Relaxed structures: NaLiNb2O6

Biaxial strain was applied to NaLiNb2O6 in the (10-10) plane. Positive strain is tensile. Indices refer to the conventional cell of the ordered crystal (R3). The atoms and the rest of the lattice relaxed, so that the only stress is the imposed one.

NaLiNb2O6 (R3), -1% biaxial strain in the (10-10) plane, relaxed in PBE (VASP):
10
Lattice="2.6687 -4.6265 1.5818 -2.6714 -4.6265 1.5864 0.0027 -4.6097 -3.1188" pbc="T T T"
O 0.422 -6.026 -1.57
O -1.04 -8.315 -1.236
O 1.604 -8.32 -0.251
Na 0.012 -10.22 0.033
Nb 0.007 -6.947 0.004
Li 0.009 -2.955 -0.006
O -1.59 -6.045 0.468
O 1.167 -6.055 1.206
O -0.578 -8.314 1.602
Nb -0.016 -9.219 3.146

NaLiNb2O6 (R3), -0.5% biaxial strain in the (10-10) plane, relaxed in PBE (VASP):
10
Lattice="2.6829 -4.6471 1.5696 -2.6842 -4.6471 1.5719 0.0013 -4.6384 -3.1155" pbc="T T T"
O 0.418 -6.069 -1.585
O -1.052 -8.36 -1.245
O 1.611 -8.363 -0.271
Nb -0.007 -13.898 0.015
Na 0.006 -10.266 0.017
Nb 0.003 -6.982 0.002
Li 0.007 -2.957 -0.002
O -1.592 -6.078 0.455
O 1.173 -6.083 1.182
O -0.568 -8.359 1.576

NaLiNb2O6 (R3), +0.5% biaxial strain in the (10-10) plane, relaxed in PBE (VASP):
10
Lattice="2.7113 -4.6875 1.5431 -2.7097 -4.6875 1.5404 -0.0015 -4.6978 -3.1142" pbc="T T T"
Nb -2.704 -9.348 -1.562
O 0.411 -6.152 -1.617
O -1.074 -8.451 -1.272
O 1.63 -8.448 -0.317
Na -0.005 -10.359 -0.02
Nb -0.004 -7.051 -0.004
Li -0.012 -2.96 0.002
O -1.594 -6.144 0.425
O 1.183 -6.139 1.134
O -0.543 -8.453 1.517

NaLiNb2O6 (R3), +1% biaxial strain in the (10-10) plane, relaxed in PBE (VASP):
10
Lattice="2.7255 -4.7075 1.5298 -2.7225 -4.7075 1.5245 -0.003 -4.7277 -3.1151" pbc="T T T"
Nb -2.71 -9.397 -1.568
O 0.408 -6.192 -1.633
O -1.084 -8.498 -1.286
O 1.641 -8.489 -0.342
Na -0.01 -10.406 -0.039
Nb -0.007 -7.086 -0.009
Li -0.029 -2.959 0.001
O -1.595 -6.179 0.41
O 1.187 -6.168 1.112
O -0.527 -8.501 1.486

NaLiNb2O6 (R3), +1% biaxial strain in the (10-10) plane, other dimensions held, relaxed in PBE (VASP):
10
Lattice="2.724 -4.7142 1.5571 -2.724 -4.7142 1.5571 0 -4.7142 -3.1143" pbc="T T T"
O 0.402 -6.185 -1.604
O -1.089 -8.499 -1.233
O 1.632 -8.49 -0.314
Nb 0.006 -14.104 0.01
Na -0.006 -10.41 0.002
Nb -0.003 -7.085 0.007
Li -0.022 -2.949 -0.007
O -1.595 -6.185 0.452
O 1.193 -6.175 1.142
O -0.518 -8.501 1.546
